Relaxed structures: SnGe2Si3N8

The amount of In in SnGe2Si3N8 was varied, by putting it in place of one Si atom (site 3 of 3) in cells of 42 and 28 atoms. In each cell the atoms and the lattice relaxed.

SnGe2Si3N8 (Pm), relaxed in PBEsol:
{"group": "Pm", "cell": {"a": 7.79, "b": 3.045, "c": 7.923, "beta": 117.8}, "sites": [["Ge", "1a", 0.2495, 0, 0.4297], ["Ge", "1b", 0.8396, 0.5, 0.2267], ["N", "1a", 0.2638, 0, 0.9965], ["N", "1a", 0.3381, 0, 0.6883], ["N", "1a", 0.7048, 0, 0.6762], ["N", "1a", 0.9841, 0, 0.2817], ["N", "1b", 0.0203, 0.5, 0.68], ["N", "1b", 0.3396, 0.5, 0.3773], ["N", "1b", 0.6555, 0.5, 0.9633], ["N", "1b", 0.6883, 0.5, 0.348], ["Si", "1a", 0.1548, 0, 0.7539], ["Si", "1a", 0.5908, 0, 0.8255], ["Si", "1b", 0.7662, 0.5, 0.5941], ["Sn", "1b", 0.4048, 0.5, 0.1589]]}

In substituting for Si (site 3 of 3) in SnGe2Si3N8 (Pm), 11.1% In, spin-polarized, relaxed in PBEsol:
42
Lattice="-3.9727 0 -6.8117 4.1566 0 -6.9202 0 -9.2316 0" pbc="T T T"
N 1.186 -6.101 -11.887
N 1.186 -0.053 -11.887
N 1.282 -3.077 -11.798
N -1.039 -4.591 -11.338
N -1.039 -1.564 -11.338
N -0.954 -7.693 -11.182
Si -0.215 -6.143 -10.913
Si -0.184 -3.077 -10.921
Si -0.215 -0.012 -10.913
N 0.239 -6.085 -9.237
N 0.251 -3.077 -9.226
N 0.239 -0.069 -9.237
N 2.677 -4.59 -9.094
N 2.677 -1.564 -9.094
N 2.591 -7.693 -8.816
Si 1.825 -6.081 -8.498
Si 1.863 -3.077 -8.515
Si 1.825 -0.074 -8.498
Ge -1.199 -6.146 -8.097
Ge -1.202 -3.077 -8.092
Ge -1.199 -0.008 -8.097
N -1.061 -7.693 -7.111
N -1.18 -4.61 -7.131
N -1.18 -1.544 -7.131
N 1.664 -5.883 -6.803
N 1.664 -0.272 -6.803
N 1.702 -3.077 -6.711
In 1.439 -7.693 -5.786
Si 1.625 -4.551 -5.729
Si 1.625 -1.603 -5.729
Sn -1.867 -7.693 -5.229
Sn -1.685 -4.619 -5.173
Sn -1.685 -1.535 -5.173
N 0.255 -4.612 -4.588
N 0.255 -1.542 -4.588
N -0.08 -7.693 -4.354
Ge 0.337 -4.617 -2.729
Ge 0.337 -1.537 -2.729
Ge 0.196 -7.693 -2.569
N 1.153 -3.077 -2.172
N 1.113 -9.223 -2.107
N 1.113 -6.163 -2.107
